Relaxed structures: InGaAsSb

In InGaAsSb, one Ga atom in 9 was replaced by Ti, Zn or Hg. All runs used one cell of 36 atoms, in which the atoms and the lattice relaxed.

InGaAsSb (P3m1), relaxed in PBEsol (VASP):
{"group": "P3m1", "cell": {"a": 4.303, "c": 7.093}, "sites": [["As", "1b", "1/3", "2/3", 0.8492], ["Ga", "1b", "1/3", "2/3", 0.5019], ["In", "1c", "2/3", "1/3", 0.9751], ["Sb", "1c", "2/3", "1/3", 0.3737]]}

Ti substituting for Ga in InGaAsSb (P3m1), 1 in 9, spin-polarized, relaxed in PBEsol (VASP):
{"group": "R3m", "cell": {"a": 12.948, "c": 21.278}, "sites": [["As", "3a", 0, 0, 0.1726], ["As", "3a", 0, 0, 0.5069], ["As", "3a", 0, 0, 0.8385], ["As", "18c", 0.0003, 0.3334, 0.5051], ["Ga", "3a", 0, 0, 0.0567], ["Ga", "3a", 0, 0, 0.7225], ["Ga", "18c", 0.0012, 0.3335, 0.7226], ["In", "9b", 0.2211, 0.4422, 0.2144], ["In", "9b", 0.2217, 0.4435, 0.8799], ["In", "9b", 0.222, 0.111, 0.8803], ["Sb", "9b", 0.2215, 0.1107, 0.0134], ["Sb", "9b", 0.2217, 0.4434, 0.0132], ["Sb", "9b", 0.2221, 0.4441, 0.3471], ["Ti", "3a", 0, 0, 0.3913]]}

Zn substituting for Ga in InGaAsSb (P3m1), 1 in 9, spin-polarized, relaxed in PBEsol (VASP):
{"group": "R3m", "cell": {"a": 12.866, "c": 21.303}, "sites": [["As", "3a", 0, 0, 0.1709], ["As", "3a", 0, 0, 0.5052], ["As", "3a", 0, 0, 0.8388], ["As", "18c", 0.001, 0.3335, 0.8382], ["Ga", "3a", 0, 0, 0.3897], ["Ga", "3a", 0, 0, 0.7233], ["Ga", "18c", 0.0021, 0.334, 0.7227], ["In", "9b", 0.2198, 0.1099, 0.2146], ["In", "9b", 0.2218, 0.4435, 0.548], ["In", "9b", 0.2219, 0.4437, 0.2134], ["Sb", "9b", 0.2187, 0.1094, 0.0133], ["Sb", "9b", 0.2217, 0.4435, 0.014], ["Sb", "9b", 0.2222, 0.4444, 0.3465], ["Zn", "3a", 0, 0, 0.0573]]}

Hg substituting for Ga in InGaAsSb (P3m1), 1 in 9, relaxed in PBEsol (VASP):
{"group": "R3m", "cell": {"a": 12.92, "c": 21.403}, "sites": [["As", "3a", 0, 0, 0.1724], ["As", "3a", 0, 0, 0.5104], ["As", "3a", 0, 0, 0.8387], ["As", "18c", 0.0016, 0.3347, 0.1715], ["Ga", "3a", 0, 0, 0.0568], ["Ga", "3a", 0, 0, 0.7231], ["Ga", "18c", 0.0003, 0.3343, 0.7231], ["Hg", "3a", 0, 0, 0.3891], ["In", "9b", 0.2211, 0.4422, 0.8789], ["In", "9b", 0.2217, 0.1109, 0.5492], ["In", "9b", 0.222, 0.4441, 0.547], ["Sb", "9b", 0.2183, 0.4366, 0.0106], ["Sb", "9b", 0.2215, 0.443, 0.3481], ["Sb", "9b", 0.2222, 0.4443, 0.6801]]}

Hg substituting for Ga in InGaAsSb (P3m1), 1 in 9, relaxed in r2SCAN (VASP):
{"group": "R3m", "cell": {"a": 12.95, "c": 21.497}, "sites": [["As", "3a", 0, 0, 0.1721], ["As", "3a", 0, 0, 0.5108], ["As", "3a", 0, 0, 0.8385], ["As", "18c", 0.0015, 0.3346, 0.1712], ["Ga", "3a", 0, 0, 0.0569], ["Ga", "3a", 0, 0, 0.7232], ["Ga", "18c", 0.0001, 0.334, 0.7233], ["Hg", "3a", 0, 0, 0.3896], ["In", "9b", 0.2211, 0.4421, 0.8792], ["In", "9b", 0.2218, 0.1109, 0.5492], ["In", "9b", 0.222, 0.444, 0.547], ["Sb", "9b", 0.218, 0.4361, 0.0105], ["Sb", "9b", 0.2215, 0.443, 0.348], ["Sb", "9b", 0.2221, 0.4442, 0.6801]]}
